Relaxed structures: Mg3Rh2Cu

Films of Mg3Rh2Cu were cut with (110) or (101) faces. Each has the bulk's composition, and bare surfaces. Indices refer to the conventional cell of the ordered crystal (P4/mmm). On the cubic axes of the simpler crystal in which Cu and Rh aren't told apart, (110) is of the type {110} and (101) is of the type {310}. The in-plane lattice was held at the bulk's, and all atoms relaxed.

Mg3Rh2Cu (P4/mmm), relaxed in PBEsol (VASP):
{"group": "P4/mmm", "cell": {"a": 3.149, "c": 8.933}, "sites": [["Cu", "1d", 0.5, 0.5, 0.5], ["Mg", "1a", 0, 0, 0], ["Mg", "2g", 0, 0, 0.3282], ["Rh", "2h", 0.5, 0.5, 0.1722]]}

The (110) surface of Mg3Rh2Cu (P4/mmm), 8.9 Å film, relaxed in r2SCAN (VASP):
24
Lattice="8.9741 0 0 0 4.4533 0 0 0 19.6796" pbc="T T F"
Mg 2.928 2.227 6.352
Mg 6.046 2.227 6.352
Mg 0 2.227 6.46
Rh 1.531 0 6.642
Rh 7.443 0 6.642
Cu 4.487 0 6.676
Cu 4.487 2.227 8.544
Rh 1.558 2.227 8.67
Rh 7.416 2.227 8.67
Mg 0 0 8.801
Mg 2.946 0 8.805
Mg 6.028 0 8.805
Mg 0 2.227 10.879
Mg 2.946 2.227 10.874
Mg 6.028 2.227 10.874
Rh 1.558 0 11.01
Rh 7.416 0 11.01
Cu 4.487 0 11.135
Rh 1.531 2.227 13.038
Cu 4.487 2.227 13.004
Rh 7.443 2.227 13.038
Mg 0 0 13.22
Mg 2.928 0 13.327
Mg 6.046 0 13.327

The (110) surface of Mg3Rh2Cu (P4/mmm), 8.9 Å film, relaxed in PBEsol (VASP):
24
Lattice="8.9325 0 0 0 4.453 0 0 0 19.6796" pbc="T T F"
Mg 2.913 2.226 6.288
Mg 6.02 2.226 6.288
Mg 0 2.226 6.42
Rh 1.53 0 6.685
Cu 4.466 0 6.698
Rh 7.403 0 6.685
Cu 4.466 2.226 8.469
Rh 1.564 2.226 8.627
Rh 7.369 2.226 8.627
Mg 0 0 8.838
Mg 2.946 0 8.841
Mg 5.987 0 8.841
Mg 0 2.226 10.841
Mg 2.946 2.226 10.839
Mg 5.987 2.226 10.839
Rh 1.564 0 11.052
Rh 7.369 0 11.052
Cu 4.466 0 11.211
Rh 1.53 2.226 12.995
Cu 4.466 2.226 12.982
Rh 7.403 2.226 12.995
Mg 0 0 13.259
Mg 2.913 0 13.392
Mg 6.02 0 13.392

The (101) surface of Mg3Rh2Cu (P4/mmm), 11.9 Å film, relaxed in r2SCAN (VASP):
24
Lattice="9.5106 0 0 0 3.149 0 0 0 23.8582" pbc="T T F"
Mg 5.488 0 6.547
Rh 1.116 1.574 6.74
Mg 8.506 0 7.407
Cu 3.584 1.574 7.503
Rh 6.47 1.574 8.317
Mg 1.733 0 8.602
Rh 9.335 1.574 9.425
Mg 4.647 0 9.474
Mg 7.383 0 10.399
Cu 2.684 1.574 10.548
Mg 0.628 0 11.385
Rh 5.447 1.574 11.442
Rh 8.319 1.574 12.417
Mg 3.627 0 12.474
Cu 1.571 1.574 13.31
Mg 6.383 0 13.46
Mg 9.119 0 14.384
Rh 4.43 1.574 14.433
Mg 2.522 0 15.256
Rh 7.296 1.574 15.541
Cu 0.671 1.574 16.355
Mg 5.259 0 16.451
Rh 3.139 1.574 17.118
Mg 8.277 0 17.311

The (101) surface of Mg3Rh2Cu (P4/mmm), 11.9 Å film, relaxed in PBEsol (VASP):
24
Lattice="9.4712 0 0 0 3.1487 0 0 0 23.8582" pbc="T T F"
Mg 5.466 0 6.539
Rh 1.127 1.574 6.764
Mg 8.474 0 7.382
Cu 3.58 1.574 7.504
Rh 6.45 1.574 8.321
Mg 1.746 0 8.623
Rh 9.29 1.574 9.408
Mg 4.633 0 9.477
Mg 7.354 0 10.395
Cu 2.687 1.574 10.569
Mg 0.623 0 11.37
Rh 5.428 1.574 11.447
Rh 8.281 1.574 12.411
Mg 3.614 0 12.488
Cu 1.55 1.574 13.289
Mg 6.354 0 13.463
Mg 9.076 0 14.382
Rh 4.418 1.574 14.45
Mg 2.492 0 15.235
Rh 7.259 1.574 15.537
Cu 0.657 1.574 16.354
Mg 5.234 0 16.476
Rh 3.11 1.574 17.095
Mg 8.243 0 17.319
